Orthorhombic CsNa2CdF5 from first principles

This crystal was built from CsK2CdF5 (Immm) by replacing K by Rb, then replacing Rb by Na.

VASP relaxed the cell in r2SCAN, with PBE PAW potentials (F, Na_pv, Cd, Cs_sv), a 520 eV cutoff, Gaussian smearing of 0.02 eV. That geometry also served for the hybrid HSE06 (VASP). A copy was also relaxed with PBEsol (VASP) and the machine-learned potential PET-MAD-S 1.6.

Computing times, on virtual CPUs of a shared AMD EPYC server
Method | k-points | One run
r2SCAN (VASP) | 6×6×6 | 3.8 min on 4 CPUs
PBEsol (VASP) | 6×6×6 | 2.2 min on 2 CPUs
HSE06 (VASP) | 4×4×4 | 9.8 min on 16 CPUs
HSE06+BSE (VASP) | 5×5×5 | 14 min on 16 CPUs
PET-MAD-S 1.6 | n/a | under 1 s on 1 CPU
One run is the wall time to compute the 9-atom cell from scratch, at fixed geometry with those k-points, plus any analysis of its bands, orbitals and charges, which differs between methods. The time of a method with +BSE in its name includes its semilocal bands and screening, but not the run whose gap it borrows.

A machine-learned potential finds that this structure, once disturbed, distorts and gains at least 20 meV per atom. Optical values are for the mean permittivity over polarisations, from direct transitions, broadened by 0.1 eV or more, and lack excitons, local fields and phonons. They have a k-mesh of their own (10×10×10), which can leave them a few per cent off. For HSE06 they come from the transitions of r2SCAN, all moved by the difference between the direct gaps, which can jump by a few tenths of an eV where that gap changes its k-point or its bands. The onset of absorption is not the band gap. In tests on known crystals, it was typically 23% too low in PBEsol and 8% too low in r2SCAN, but 9% too high with the hybrid HSE06. In tests on transparent crystals, the index at 589 nm was typically 11% too high in PBEsol and 6% too high in r2SCAN, and 3 or 4% off with the hybrid HSE06. In tests on known crystals, the index and extinction at 193 nm were typically 0.1 off, and at times 0.6. A method whose gap is too narrow can find absorption in a crystal that is really transparent at that wavelength.

The crystal is orthorhombic, Immm (No. 71), with a = 4.399 Å, b = 6.195 Å, c = 11.022 Å. Its sites are F 2d (0, 1/2, 0), 8l (0, 0.237, 0.3505); Na 4j (0, 1/2, 0.2154); Cd 2c (0, 0, 1/2); Cs 2a (0, 0, 0). Na has 7 F at 2.21 to 2.74 Å; Cd has 6 F at 2.20 to 2.21 Å.

Band gap (eV): r2SCAN gives 5.02, HSE06 gives 6.31, PBEsol gives 4.16
Formation energy (eV/atom): r2SCAN gives −2.755, PBEsol gives −2.500, PET-MAD-S 1.6 gives −2.765
Volume per atom (Å³): r2SCAN gives 16.69, PBEsol gives 16.79, PET-MAD-S 1.6 gives 16.62
Onset of strong absorption (10 per μm), in eV: r2SCAN gives 6.57, HSE06 gives 7.72, PBEsol gives 5.71
Reflectance at 589 nm (%): r2SCAN gives 3.6, HSE06 gives 3.1, PBEsol gives 4.5
Refractive index at 589 nm: r2SCAN gives 1.47, HSE06 gives 1.43, PBEsol gives 1.54
Extinction coefficient at 193 nm: r2SCAN gives 0.12, HSE06 gives 0.00, PBEsol gives 0.32

In r2SCAN the gap is indirect; the valence edge is mainly F p and Cd d. Excitons were added by the Bethe-Salpeter equation (HSE06+BSE, in VASP), on r2SCAN bands moved rigidly to the gap of HSE06. In tests, such excitons' binding energies lay 10 to 90% above those of published calculations. The ions are held still. In a polar crystal their screening weakens the real binding, at times severalfold if it is well under 1 eV. The equation's k-mesh and limited bands can put its refractive index 5% off, or 10% near the absorption edge. HSE06's gap is often 1 to 3 eV too narrow in a wide-gap crystal, and about 1 eV in a thin film, which puts the excitons too low by as much, and an index up to 15% too high. In HSE06+BSE, the lowest direct exciton's binding energy is 1.63 eV, the lowest bright exciton's energy is 5.29 eV, the onset of strong absorption is 5.17 eV and the mean refractive index at 589 nm is 1.52. The binding energy counts from the smallest direct gap, and that exciton is dark or weak.

At 0 K, PBEsol in the program GPAW finds a vibration that is very soft or unstable.